Relaxed structures: NbSSe

In NbSSe, one Se atom in 8 was replaced by P, Cl or As. All runs used one cell of 24 atoms, in which the atoms and the lattice relaxed.

P substituting for Se in NbSSe (P-3m1), 1 in 8, relaxed in PBE+D3(BJ) (GPAW):
{"group": "P3m1", "cell": {"a": 6.725, "c": 12.083}, "sites": [["Nb", "1a", 0, 0, 0.2616], ["Nb", "1c", "2/3", "1/3", 0.7359], ["Nb", "3d", 0.0086, 0.5043, 0.2624], ["Nb", "3d", 0.1617, 0.3235, 0.7406], ["P", "1a", 0, 0, 0.873], ["S", "1a", 0, 0, 0.6094], ["S", "1c", "2/3", "1/3", 0.383], ["S", "3d", 0.0023, 0.5011, 0.6153], ["S", "3d", 0.1648, 0.3296, 0.3874], ["Se", "1c", "2/3", "1/3", 0.1226], ["Se", "3d", 0.1659, 0.3318, 0.1178], ["Se", "3d", 0.5012, 0.0025, 0.8811]]}

Cl substituting for Se in NbSSe (P-3m1), 1 in 8, relaxed in PBE+D3(BJ) (GPAW):
{"group": "P3m1", "cell": {"a": 6.7, "c": 12.269}, "sites": [["Cl", "1a", 0, 0, 0.8676], ["Nb", "1a", 0, 0, 0.2637], ["Nb", "1c", "2/3", "1/3", 0.7377], ["Nb", "3d", 0.1727, 0.3453, 0.7371], ["Nb", "3d", 0.5004, 0.0008, 0.2633], ["S", "1a", 0, 0, 0.6186], ["S", "1c", "2/3", "1/3", 0.3866], ["S", "3d", 0.1668, 0.3336, 0.3863], ["S", "3d", 0.5003, 0.0005, 0.6127], ["Se", "1c", "2/3", "1/3", 0.1218], ["Se", "3d", 0.1665, 0.3331, 0.1221], ["Se", "3d", 0.5004, 0.0007, 0.8798]]}

As substituting for Se in NbSSe (P-3m1), 1 in 8, relaxed in PBE+D3(BJ) (GPAW):
{"group": "P3m1", "cell": {"a": 6.723, "c": 12.117}, "sites": [["As", "1a", 0, 0, 0.8887], ["Nb", "1a", 0, 0, 0.2633], ["Nb", "1c", "2/3", "1/3", 0.7356], ["Nb", "3d", 0.0022, 0.5011, 0.2626], ["Nb", "3d", 0.1618, 0.3237, 0.7368], ["S", "1a", 0, 0, 0.6091], ["S", "1c", "2/3", "1/3", 0.3858], ["S", "3d", 0.0033, 0.5017, 0.6142], ["S", "3d", 0.1664, 0.3329, 0.387], ["Se", "1c", "2/3", "1/3", 0.1207], ["Se", "3d", 0.1659, 0.3318, 0.1196], ["Se", "3d", 0.5006, 0.0012, 0.8787]]}
